Relaxed structures: CdHg3Te4

One point defect at a time was put into CdHg3Te4: Cd-on-Hg antisite (site 1 of 4); Hg vacancy (site 2 of 4); Te interstitial. The perfect cell has 32 atoms. Its lattice was held, and the atoms relaxed.

CdHg3Te4 (Pmm2), relaxed in PBEsol:
{"group": "Pmm2", "cell": {"a": 4.603, "b": 18.411, "c": 6.498}, "sites": [["Cd", "2h", 0.5, 0.3752, 0.5008], ["Hg", "1a", 0, 0, 0.998], ["Hg", "1b", 0, 0.5, 0.0009], ["Hg", "2g", 0, 0.2505, 0.9995], ["Hg", "2h", 0.5, 0.1252, 0.4983], ["Te", "1c", 0.5, 0, 0.7488], ["Te", "1d", 0.5, 0.5, 0.7508], ["Te", "2g", 0, 0.1251, 0.2492], ["Te", "2g", 0, 0.3751, 0.2531], ["Te", "2h", 0.5, 0.2501, 0.75]]}

A neutral Cd-on-Hg antisite (site 1 of 4) in CdHg3Te4 (Pmm2), 32-atom cell, relaxed in PBEsol:
32
Lattice="-4.6026 0 6.4982 4.6026 0 6.4982 0 18.4111 0" pbc="T T T"
Hg 0 0.001 0.016
Hg 0 4.615 0.004
Hg 0 9.21 0
Hg -2.301 2.303 3.262
Hg 2.301 2.303 3.262
Hg -2.3 16.101 3.257
Hg 2.3 16.101 3.257
Te 0 2.302 4.882
Te 0 6.905 4.855
Te 0 11.504 4.85
Te 0 16.109 4.878
Hg 0 4.612 6.503
Hg 0 9.207 6.491
Hg 0 13.797 6.499
Hg 0 18.409 6.511
Te -2.301 -0.001 8.132
Te 2.301 -0.001 8.132
Te -2.301 4.603 8.126
Te 2.301 4.603 8.126
Te -2.3 9.205 8.119
Te 2.3 9.205 8.119
Te -2.307 13.805 8.114
Te 2.307 13.805 8.114
Cd -2.301 6.907 9.744
Cd 2.301 6.907 9.744
Cd -2.298 11.506 9.74
Cd 2.298 11.506 9.74
Te 0 2.303 11.381
Te 0 6.91 11.356
Te 0 11.511 11.355
Te 0 16.111 11.376
Cd 0 13.803 12.989

A neutral Hg vacancy (site 2 of 4) in CdHg3Te4 (Pmm2), 32-atom cell, relaxed in PBEsol:
{"group": "Amm2", "cell": {"a": 18.411, "b": 9.205, "c": 12.996}, "sites": [["Cd", "8f", 0.382, 0.2404, 0.2508], ["Hg", "2a", 0, 0, 0.4987], ["Hg", "2a", 0, 0, 0.9988], ["Hg", "2b", 0.5, 0, 0.0215], ["Hg", "4c", 0.2572, 0, 0.9997], ["Hg", "4c", 0.2619, 0, 0.491], ["Hg", "8f", 0.1284, 0.2498, 0.7491], ["Te", "4c", 0.1272, 0, 0.8768], ["Te", "4c", 0.1279, 0, 0.3765], ["Te", "4c", 0.3799, 0, 0.8728], ["Te", "4c", 0.3912, 0, 0.3833], ["Te", "4d", 0, 0.2499, 0.1266], ["Te", "4e", 0.5, 0.2285, 0.6143], ["Te", "8f", 0.2536, 0.2482, 0.625]]}

A neutral Te interstitial in CdHg3Te4 (Pmm2), 32-atom cell, relaxed in PBEsol:
33
Lattice="-4.6026 0 6.4982 4.6026 0 6.4982 0 18.4111 0" pbc="T T T"
Hg 0.016 13.627 0.056
Hg -1.638 2.072 3.003
Cd 2.247 11.74 3.307
Hg -2.17 16.162 3.262
Cd 2.32 7.282 3.412
Cd -2.431 6.992 3.479
Te -0.044 7.052 4.932
Te -0.047 11.604 4.909
Te 0.091 16.169 4.889
Te 0.213 2.423 5.022
Te -3.34 3.149 5.787
Hg -0.148 18.404 6.549
Hg -0.178 4.79 6.575
Hg -0.073 9.332 6.579
Hg -0.037 13.868 6.57
Hg 3.875 4.699 6.749
Hg 4.463 9.267 6.675
Te 2.393 18.309 7.913
Te -2.494 0.329 8.008
Te 2.311 13.834 8.121
Te -2.432 5.005 8.245
Te -2.379 9.447 8.185
Te -2.343 13.996 8.155
Te 2.174 9.238 8.273
Te 1.893 4.569 8.547
Hg -2.293 16.489 9.597
Cd 2.257 11.595 9.803
Hg -2.126 2.831 9.861
Te 0.053 1.316 10.566
Te -0.006 15.729 11.111
Te -0.059 11.433 11.373
Te -0.12 6.978 11.607
Hg 0.051 17.869 12.813
